Relaxed structures: AgHg2AlSe4

Films of AgHg2AlSe4 with (100) faces were cut to different thicknesses. Each has the bulk's composition, and bare surfaces. Indices refer to the conventional cell of the ordered crystal (I-42m). On the tetragonal axes of the simpler crystal in which Al and Ag aren't told apart, (100) is of the type {110}. The in-plane lattice was held at the bulk's, and all atoms relaxed.

AgHg2AlSe4 (I-42m), relaxed in HSE06:
{"group": "I-42m", "cell": {"a": 6.098, "c": 11.649}, "sites": [["Ag", "2a", 0, 0, 0], ["Al", "2b", 0, 0, 0.5], ["Hg", "4d", 0, 0.5, 0.25], ["Se", "8i", 0.2314, 0.2314, 0.6153]]}

The (100) surface of AgHg2AlSe4 (I-42m), 6.0 Å film, relaxed in HSE06:
16
Lattice="6.0986 0 0 0 11.6487 0 0 0 18.8472" pbc="T T F"
Se 1.893 1.419 6.142
Se 4.205 10.23 6.142
Hg 6.096 1.797 7.618
Hg 0.003 9.852 7.618
Al 3.049 0 7.656
Ag 3.049 5.824 8.753
Se 4.22 1.476 9.249
Se 1.879 10.172 9.249
Se 1.17 4.348 9.598
Se 4.928 7.301 9.598
Ag 0 0 10.095
Hg 3.047 4.027 11.23
Al 0 5.824 11.191
Hg 3.052 7.621 11.23
Se 4.943 4.405 12.705
Se 1.156 7.243 12.705

The (100) surface of AgHg2AlSe4 (I-42m), 6.0 Å film, relaxed in PBEsol:
16
Lattice="6.0147 0 0 0 11.6648 0 0 0 18.8472" pbc="T T F"
Se 1.853 1.382 6.299
Se 4.162 10.283 6.299
Al 3.007 0 7.842
Hg 6.011 1.787 7.817
Hg 0.004 9.877 7.817
Ag 3.007 5.832 8.689
Se 1.131 4.351 9.377
Se 4.884 7.314 9.377
Se 4.139 1.482 9.47
Se 1.876 10.183 9.47
Ag 0 0 10.158
Hg 3.003 4.045 11.031
Al 0 5.832 11.005
Hg 3.012 7.62 11.031
Se 4.86 4.45 12.549
Se 1.155 7.215 12.549

The (100) surface of AgHg2AlSe4 (I-42m), 6.0 Å film, relaxed in r2SCAN:
16
Lattice="6.0928 0 0 0 11.6409 0 0 0 18.8472" pbc="T T F"
Se 1.881 1.4 6.199
Se 4.212 10.241 6.199
Al 3.046 0 7.72
Hg 6.086 1.792 7.69
Hg 0.007 9.849 7.69
Ag 3.046 5.82 8.76
Se 4.195 1.482 9.327
Se 1.898 10.158 9.327
Se 1.149 4.338 9.52
Se 4.944 7.303 9.52
Ag 0 0 10.087
Al 0 5.82 11.127
Hg 3.039 4.029 11.157
Hg 3.053 7.612 11.157
Se 4.927 4.421 12.649
Se 1.166 7.22 12.649

The (100) surface of AgHg2AlSe4 (I-42m), 9.0 Å film, relaxed in HSE06:
24
Lattice="6.0986 0 0 0 11.6487 0 0 0 21.8546" pbc="T T F"
Se 1.924 1.454 6.256
Se 4.174 10.195 6.256
Al 3.049 0 7.737
Hg 0.071 1.794 7.788
Hg 6.028 9.855 7.788
Ag 3.049 5.824 8.85
Se 4.318 1.332 9.377
Se 1.155 4.335 9.419
Se 4.943 7.314 9.419
Se 1.781 10.316 9.377
Ag 0 0 10.927
Hg 3.049 3.364 10.927
Al 0 5.824 10.927
Hg 3.049 8.285 10.927
Se 4.943 4.335 12.436
Se 1.155 7.314 12.436
Se 1.781 1.332 12.477
Se 4.318 10.316 12.477
Ag 3.049 5.824 13.004
Al 3.049 0 14.117
Hg 6.028 1.794 14.066
Hg 0.071 9.855 14.066
Se 4.174 1.454 15.599
Se 1.924 10.195 15.599

The (100) surface of AgHg2AlSe4 (I-42m), 9.0 Å film, relaxed in PBEsol:
24
Lattice="6.0147 0 0 0 11.6648 0 0 0 21.8546" pbc="T T F"
Se 1.898 1.444 6.327
Se 4.117 10.221 6.327
Al 3.007 0 7.827
Hg 0.073 1.76 7.889
Hg 5.942 9.905 7.889
Ag 3.007 5.832 9.044
Se 1.111 4.333 9.381
Se 4.904 7.332 9.381
Se 4.247 1.344 9.49
Se 1.768 10.321 9.49
Ag 0 0 10.927
Hg 3.007 3.424 10.927
Al 0 5.832 10.927
Hg 3.007 8.24 10.927
Se 1.768 1.344 12.365
Se 4.247 10.321 12.365
Se 4.904 4.333 12.473
Se 1.111 7.332 12.473
Ag 3.007 5.832 12.811
Al 3.007 0 14.028
Hg 5.942 1.76 13.966
Hg 0.073 9.905 13.966
Se 4.117 1.444 15.528
Se 1.898 10.221 15.528

The (100) surface of AgHg2AlSe4 (I-42m), 9.0 Å film, relaxed in r2SCAN:
24
Lattice="6.0928 0 0 0 11.6409 0 0 0 21.8546" pbc="T T F"
Se 1.919 1.441 6.275
Se 4.174 10.2 6.275
Al 3.046 0 7.766
Hg 0.063 1.761 7.812
Hg 6.03 9.88 7.812
Ag 3.046 5.82 8.944
Se 4.302 1.338 9.412
Se 1.13 4.332 9.398
Se 4.962 7.309 9.398
Se 1.79 10.303 9.412
Ag 0 0 10.927
Hg 3.046 3.415 10.927
Al 0 5.82 10.927
Hg 3.046 8.226 10.927
Se 1.79 1.338 12.443
Se 4.302 10.303 12.443
Se 4.962 4.332 12.457
Se 1.13 7.309 12.457
Ag 3.046 5.82 12.911
Hg 6.03 1.761 14.043
Hg 0.063 9.88 14.043
Al 3.046 0 14.089
Se 4.174 1.441 15.579
Se 1.919 10.2 15.579

The (100) surface of AgHg2AlSe4 (I-42m), 12.0 Å film, relaxed in HSE06:
32
Lattice="6.0986 0 0 0 11.6487 0 0 0 24.862" pbc="T T F"
Se 1.919 1.451 6.194
Se 4.179 10.198 6.194
Al 3.049 0 7.674
Hg 0.068 1.808 7.724
Hg 6.03 9.841 7.724
Ag 3.049 5.824 8.994
Se 4.307 1.348 9.308
Se 1.792 10.301 9.308
Se 1.123 4.328 9.439
Se 4.975 7.32 9.439
Ag 0 0 10.781
Al 0 5.824 10.942
Hg 2.958 3.238 10.959
Hg 3.141 8.411 10.959
Se 1.666 1.328 12.441
Se 4.715 4.496 12.421
Se 1.383 7.153 12.421
Se 4.433 10.32 12.441
Al 3.049 0 13.92
Hg 6.007 2.587 13.903
Hg 0.092 9.062 13.903
Ag 3.049 5.824 14.081
Se 4.173 1.496 15.423
Se 1.926 10.153 15.423
Se 1.258 4.477 15.554
Se 4.841 7.172 15.554
Ag 0 0 15.868
Hg 3.117 4.016 17.138
Hg 2.981 7.632 17.138
Al 0 5.824 17.188
Se 4.968 4.374 18.668
Se 1.13 7.275 18.668

The (100) surface of AgHg2AlSe4 (I-42m), 12.0 Å film, relaxed in PBEsol:
32
Lattice="6.0147 0 0 0 11.6648 0 0 0 24.862" pbc="T T F"
Se 1.891 1.45 6.273
Se 4.124 10.215 6.273
Al 3.007 0 7.761
Hg 0.078 1.775 7.845
Hg 5.937 9.89 7.845
Ag 3.007 5.832 9.243
Se 4.23 1.359 9.423
Se 1.079 4.331 9.449
Se 4.935 7.334 9.449
Se 1.785 10.305 9.423
Ag 0 0 10.762
Hg 2.927 3.297 10.983
Al 0 5.832 10.989
Hg 3.088 8.368 10.983
Se 1.635 1.324 12.365
Se 4.38 10.341 12.365
Se 4.643 4.509 12.497
Se 1.372 7.156 12.497
Al 3.007 0 13.873
Hg 5.934 2.535 13.879
Hg 0.08 9.129 13.879
Ag 3.007 5.832 14.1
Se 4.087 1.502 15.413
Se 1.223 4.473 15.439
Se 4.792 7.192 15.439
Se 1.928 10.163 15.413
Ag 0 0 15.619
Hg 3.085 4.057 17.017
Hg 2.93 7.608 17.017
Al 0 5.832 17.101
Se 4.899 4.382 18.589
Se 1.116 7.283 18.589

The (100) surface of AgHg2AlSe4 (I-42m), 12.0 Å film, relaxed in r2SCAN:
32
Lattice="6.0928 0 0 0 11.6409 0 0 0 24.862" pbc="T T F"
Se 1.909 1.434 6.206
Se 4.184 10.206 6.206
Al 3.046 0 7.695
Hg 0.059 1.775 7.744
Hg 6.034 9.866 7.744
Ag 3.046 5.82 9.105
Se 4.281 1.369 9.33
Se 1.812 10.272 9.33
Se 1.098 4.325 9.44
Se 4.995 7.316 9.44
Ag 0 0 10.722
Hg 2.963 3.314 10.982
Al 0 5.82 10.963
Hg 3.129 8.327 10.982
Se 1.676 1.31 12.391
Se 4.417 10.331 12.391
Se 4.722 4.511 12.471
Se 1.37 7.13 12.471
Al 3.046 0 13.899
Hg 6.01 2.506 13.88
Hg 0.083 9.135 13.88
Ag 3.046 5.82 14.14
Se 4.144 1.496 15.422
Se 1.948 10.145 15.422
Se 1.234 4.451 15.532
Se 4.859 7.19 15.532
Ag 0 0 15.757
Hg 3.106 4.046 17.118
Hg 2.987 7.595 17.118
Al 0 5.82 17.167
Se 4.955 4.386 18.656
Se 1.138 7.255 18.656

The (100) surface of AgHg2AlSe4 (I-42m), 15.0 Å film, relaxed in HSE06:
40
Lattice="6.0986 0 0 0 11.6487 0 0 0 27.8694" pbc="T T F"
Se 1.937 1.472 6.198
Se 4.162 10.176 6.198
Al 3.049 0 7.667
Hg 0.084 1.813 7.733
Hg 6.014 9.836 7.733
Ag 3.049 5.824 8.953
Se 4.334 1.304 9.316
Se 1.765 10.345 9.316
Se 1.129 4.325 9.392
Se 4.969 7.324 9.392
Ag 0 0 10.893
Hg 2.954 3.173 10.89
Al 0 5.824 10.889
Hg 3.144 8.475 10.89
Se 4.71 4.483 12.341
Se 1.389 7.166 12.341
Se 1.682 1.356 12.486
Se 4.417 10.293 12.486
Al 3.049 0 13.935
Hg 0 2.778 13.935
Ag 3.049 5.824 13.935
Hg 0 8.87 13.935
Se 4.417 1.356 15.383
Se 1.682 10.293 15.383
Se 1.389 4.483 15.528
Se 4.71 7.166 15.528
Ag 0 0 16.977
Hg 3.144 3.173 16.98
Al 0 5.824 16.98
Hg 2.954 8.475 16.98
Se 4.969 4.325 18.477
Se 1.129 7.324 18.477
Se 1.765 1.304 18.553
Se 4.334 10.345 18.553
Ag 3.049 5.824 18.917
Hg 6.014 1.813 20.136
Hg 0.084 9.836 20.136
Al 3.049 0 20.202
Se 4.162 1.472 21.672
Se 1.937 10.176 21.672

The (100) surface of AgHg2AlSe4 (I-42m), 15.0 Å film, relaxed in PBEsol:
40
Lattice="6.0147 0 0 0 11.6648 0 0 0 27.8694" pbc="T T F"
Se 1.922 1.481 6.312
Se 4.093 10.184 6.312
Al 3.007 0 7.791
Hg 0.096 1.778 7.88
Hg 5.919 9.887 7.88
Ag 3.007 5.832 9.201
Se 1.085 4.328 9.395
Se 4.93 7.337 9.395
Se 4.275 1.292 9.472
Se 1.739 10.373 9.472
Hg 2.915 3.221 10.905
Al 0 5.832 10.928
Hg 3.099 8.444 10.905
Ag 0 0 10.97
Se 4.63 4.502 12.402
Se 1.385 7.163 12.402
Se 1.655 1.367 12.47
Se 4.36 10.298 12.47
Al 3.007 0 13.935
Hg 0 2.769 13.935
Ag 3.007 5.832 13.935
Hg 0 8.896 13.935
Se 4.36 1.367 15.4
Se 1.655 10.298 15.4
Se 1.385 4.502 15.468
Se 4.63 7.163 15.468
Ag 0 0 16.9
Al 0 5.832 16.942
Hg 3.099 3.221 16.964
Hg 2.915 8.444 16.964
Se 1.739 1.292 18.398
Se 4.275 10.373 18.398
Se 4.93 4.328 18.474
Se 1.085 7.337 18.474
Ag 3.007 5.832 18.669
Hg 5.919 1.778 19.99
Hg 0.096 9.887 19.99
Al 3.007 0 20.079
Se 4.093 1.481 21.557
Se 1.922 10.184 21.557

The (100) surface of AgHg2AlSe4 (I-42m), 15.0 Å film, relaxed in r2SCAN:
40
Lattice="6.0928 0 0 0 11.6409 0 0 0 27.8694" pbc="T T F"
Se 1.934 1.463 6.22
Se 4.159 10.178 6.22
Al 3.046 0 7.698
Hg 0.078 1.776 7.76
Hg 6.015 9.865 7.76
Ag 3.046 5.82 9.058
Se 4.319 1.309 9.354
Se 1.102 4.325 9.38
Se 4.991 7.316 9.38
Se 1.774 10.332 9.354
Ag 0 0 10.888
Hg 2.957 3.239 10.89
Al 0 5.82 10.9
Hg 3.136 8.402 10.89
Se 4.719 4.487 12.372
Se 1.374 7.154 12.372
Se 1.696 1.347 12.463
Se 4.397 10.294 12.463
Al 3.046 0 13.935
Hg 0 2.703 13.935
Ag 3.046 5.82 13.935
Hg 0 8.938 13.935
Se 4.397 1.347 15.407
Se 1.696 10.294 15.407
Se 1.374 4.487 15.498
Se 4.719 7.154 15.498
Ag 0 0 16.981
Hg 3.136 3.239 16.979
Al 0 5.82 16.969
Hg 2.957 8.402 16.979
Se 1.774 1.309 18.516
Se 4.991 4.325 18.489
Se 1.102 7.316 18.489
Se 4.319 10.332 18.516
Ag 3.046 5.82 18.812
Hg 6.015 1.776 20.11
Hg 0.078 9.865 20.11
Al 3.046 0 20.171
Se 4.159 1.463 21.649
Se 1.934 10.178 21.649
